Relaxed structures: VB3

In VB3, every V atom was replaced by Cr, Nb or Ta. Each began in the structure of VB3, and the atoms and the lattice relaxed within its symmetry.

VB3 (R-3m), relaxed in TM (VASP):
{"group": "R-3m", "cell": {"a": 2.921, "c": 25.004}, "sites": [["B", "6c", 0, 0, 0.1463], ["B", "6c", 0, 0, 0.2151], ["B", "6c", 0, 0, 0.3339], ["V", "6c", 0, 0, 0.0602]]}

CrB3 (R-3m), relaxed in r2SCAN (VASP):
{"group": "R-3m", "cell": {"a": 2.916, "c": 24.094}, "sites": [["B", "6c", 0, 0, 0.1469], ["B", "6c", 0, 0, 0.2173], ["B", "6c", 0, 0, 0.3326], ["Cr", "6c", 0, 0, 0.0584]]}

CrB3 (R-3m), relaxed in PBEsol (VASP):
{"group": "R-3m", "cell": {"a": 2.905, "c": 24.0}, "sites": [["B", "6c", 0, 0, 0.1467], ["B", "6c", 0, 0, 0.2177], ["B", "6c", 0, 0, 0.3324], ["Cr", "6c", 0, 0, 0.0583]]}

CrB3 (R-3m), relaxed in TM (VASP):
{"group": "R-3m", "cell": {"a": 2.899, "c": 24.095}, "sites": [["B", "6c", 0, 0, 0.1469], ["B", "6c", 0, 0, 0.2175], ["B", "6c", 0, 0, 0.3325], ["Cr", "6c", 0, 0, 0.0584]]}

NbB3 (R-3m), relaxed in r2SCAN (VASP):
{"group": "R-3m", "cell": {"a": 3.048, "c": 26.844}, "sites": [["B", "6c", 0, 0, 0.1467], ["B", "6c", 0, 0, 0.2112], ["B", "6c", 0, 0, 0.3336], ["Nb", "6c", 0, 0, 0.0624]]}

NbB3 (R-3m), relaxed in PBEsol (VASP):
{"group": "R-3m", "cell": {"a": 3.033, "c": 26.724}, "sites": [["B", "6c", 0, 0, 0.1467], ["B", "6c", 0, 0, 0.2115], ["B", "6c", 0, 0, 0.3335], ["Nb", "6c", 0, 0, 0.062]]}

NbB3 (R-3m), relaxed in TM (VASP):
{"group": "R-3m", "cell": {"a": 3.03, "c": 26.794}, "sites": [["B", "6c", 0, 0, 0.1468], ["B", "6c", 0, 0, 0.2114], ["B", "6c", 0, 0, 0.3335], ["Nb", "6c", 0, 0, 0.0621]]}

TaB3 (R-3m), relaxed in PBEsol (VASP):
{"group": "R-3m", "cell": {"a": 3.03, "c": 26.67}, "sites": [["B", "6c", 0, 0, 0.1467], ["B", "6c", 0, 0, 0.2117], ["B", "6c", 0, 0, 0.3336], ["Ta", "6c", 0, 0, 0.0622]]}

TaB3 (R-3m), relaxed in TM (VASP):
{"group": "R-3m", "cell": {"a": 3.026, "c": 26.701}, "sites": [["B", "6c", 0, 0, 0.1468], ["B", "6c", 0, 0, 0.2116], ["B", "6c", 0, 0, 0.3336], ["Ta", "6c", 0, 0, 0.0622]]}

CrB3 (R-3m), held on the lattice of VB3, relaxed in r2SCAN (VASP):
{"group": "R-3m", "cell": {"a": 2.936, "c": 24.98}, "sites": [["B", "6c", 0, 0, 0.1474], ["B", "6c", 0, 0, 0.2166], ["B", "6c", 0, 0, 0.3328], ["Cr", "6c", 0, 0, 0.0589]]}

CrB3 (R-3m), held on the lattice of VB3, relaxed in PBEsol (VASP):
{"group": "R-3m", "cell": {"a": 2.924, "c": 24.888}, "sites": [["B", "6c", 0, 0, 0.1471], ["B", "6c", 0, 0, 0.2169], ["B", "6c", 0, 0, 0.3326], ["Cr", "6c", 0, 0, 0.0589]]}

CrB3 (R-3m), held on the lattice of VB3, relaxed in TM (VASP):
{"group": "R-3m", "cell": {"a": 2.921, "c": 25.005}, "sites": [["B", "6c", 0, 0, 0.1473], ["B", "6c", 0, 0, 0.2167], ["B", "6c", 0, 0, 0.3326], ["Cr", "6c", 0, 0, 0.0589]]}
